Relaxed structures: HfS3

A uniaxial stress strained HfS3 along [100]. Positive strain is tensile. The atoms and the rest of the lattice relaxed, so that the only stress is the imposed one.

HfS3 (P21/m), +1% uniaxial strain along [100], relaxed in HSE06+D3 (VASP):
{"group": "P2_1/m", "cell": {"a": 5.13, "b": 3.573, "c": 9.111, "beta": 96.81}, "sites": [["Hf", "2e", 0.2184, 0.75, 0.3493], ["S", "2e", 0.0191, 0.75, 0.8205], ["S", "2e", 0.2612, 0.25, 0.5529], ["S", "2e", 0.3814, 0.25, 0.178]]}

HfS3 (P21/m), +1% uniaxial strain along [100], relaxed in rVV10 (our DFT code):
{"group": "P2_1/m", "cell": {"a": 5.202, "b": 3.635, "c": 9.018, "beta": 97.01}, "sites": [["Hf", "2e", 0.2174, 0.75, 0.3446], ["S", "2e", 0.0253, 0.75, 0.8288], ["S", "2e", 0.2618, 0.25, 0.5541], ["S", "2e", 0.38, 0.25, 0.1673]]}

HfS3 (P21/m), +1% uniaxial strain along [100], relaxed in r2SCAN+D3(BJ) (our DFT code):
{"group": "P2_1/m", "cell": {"a": 5.147, "b": 3.59, "c": 8.961, "beta": 97.35}, "sites": [["Hf", "2e", 0.2161, 0.75, 0.3458], ["S", "2e", 0.0266, 0.75, 0.8273], ["S", "2e", 0.2622, 0.25, 0.554], ["S", "2e", 0.3763, 0.25, 0.1698]]}

HfS3 (P21/m), +2% uniaxial strain along [100], relaxed in HSE06+D3 (VASP):
{"group": "P2_1/m", "cell": {"a": 5.181, "b": 3.569, "c": 9.097, "beta": 96.86}, "sites": [["Hf", "2e", 0.2187, 0.75, 0.3499], ["S", "2e", 0.0169, 0.75, 0.8203], ["S", "2e", 0.2614, 0.25, 0.5537], ["S", "2e", 0.3798, 0.25, 0.1782]]}

HfS3 (P21/m), +2% uniaxial strain along [100], relaxed in rVV10 (our DFT code):
{"group": "P2_1/m", "cell": {"a": 5.253, "b": 3.63, "c": 9.0, "beta": 97.05}, "sites": [["Hf", "2e", 0.2178, 0.75, 0.3452], ["S", "2e", 0.0229, 0.75, 0.8286], ["S", "2e", 0.2619, 0.25, 0.5549], ["S", "2e", 0.3785, 0.25, 0.1674]]}

HfS3 (P21/m), +2% uniaxial strain along [100], relaxed in r2SCAN+D3(BJ) (our DFT code):
{"group": "P2_1/m", "cell": {"a": 5.198, "b": 3.586, "c": 8.946, "beta": 97.39}, "sites": [["Hf", "2e", 0.2165, 0.75, 0.3465], ["S", "2e", 0.0242, 0.75, 0.827], ["S", "2e", 0.2624, 0.25, 0.5548], ["S", "2e", 0.3748, 0.25, 0.17]]}

HfS3 (P21/m), +3% uniaxial strain along [100], relaxed in rVV10 (our DFT code):
{"group": "P2_1/m", "cell": {"a": 5.305, "b": 3.626, "c": 8.981, "beta": 97.1}, "sites": [["Hf", "2e", 0.2183, 0.75, 0.3458], ["S", "2e", 0.0206, 0.75, 0.8284], ["S", "2e", 0.2621, 0.25, 0.5557], ["S", "2e", 0.377, 0.25, 0.1674]]}

HfS3 (P21/m), +3% uniaxial strain along [100], relaxed in r2SCAN+D3(BJ) (our DFT code):
{"group": "P2_1/m", "cell": {"a": 5.249, "b": 3.582, "c": 8.931, "beta": 97.44}, "sites": [["Hf", "2e", 0.2169, 0.75, 0.3471], ["S", "2e", 0.0219, 0.75, 0.8267], ["S", "2e", 0.2626, 0.25, 0.5556], ["S", "2e", 0.3733, 0.25, 0.1701]]}

HfS3 (P21/m), +3% uniaxial strain along [100], relaxed in LDA (GPAW):
{"group": "P2_1/m", "cell": {"a": 5.111, "b": 3.525, "c": 8.715, "beta": 97.28}, "sites": [["Hf", "2e", 0.2166, 0.75, 0.3446], ["S", "2e", 0.0279, 0.75, 0.8311], ["S", "2e", 0.2628, 0.25, 0.5579], ["S", "2e", 0.3798, 0.25, 0.166]]}

HfS3 (P21/m), +3% uniaxial strain along [100], relaxed in optB88-vdW (CP2K):
{"group": "P2_1/m", "cell": {"a": 5.301, "b": 3.588, "c": 8.949, "beta": 97.77}, "sites": [["Hf", "2e", 0.2139, 0.75, 0.3467], ["S", "2e", 0.0276, 0.75, 0.8275], ["S", "2e", 0.2634, 0.25, 0.5564], ["S", "2e", 0.3709, 0.25, 0.1693]]}

HfS3 (P21/m), +3% uniaxial strain along [100], other dimensions held, relaxed in rVV10 (our DFT code):
{"group": "P2_1/m", "cell": {"a": 5.305, "b": 3.64, "c": 9.04, "beta": 97.2}, "sites": [["Hf", "2e", 0.2177, 0.75, 0.3465], ["S", "2e", 0.021, 0.75, 0.8269], ["S", "2e", 0.262, 0.25, 0.5549], ["S", "2e", 0.3767, 0.25, 0.1698]]}

HfS3 (P21/m), +3% uniaxial strain along [100], other dimensions held, relaxed in r2SCAN+D3(BJ) (our DFT code):
{"group": "P2_1/m", "cell": {"a": 5.249, "b": 3.595, "c": 8.98, "beta": 97.53}, "sites": [["Hf", "2e", 0.2167, 0.75, 0.3477], ["S", "2e", 0.0223, 0.75, 0.8253], ["S", "2e", 0.2626, 0.25, 0.5549], ["S", "2e", 0.373, 0.25, 0.1721]]}
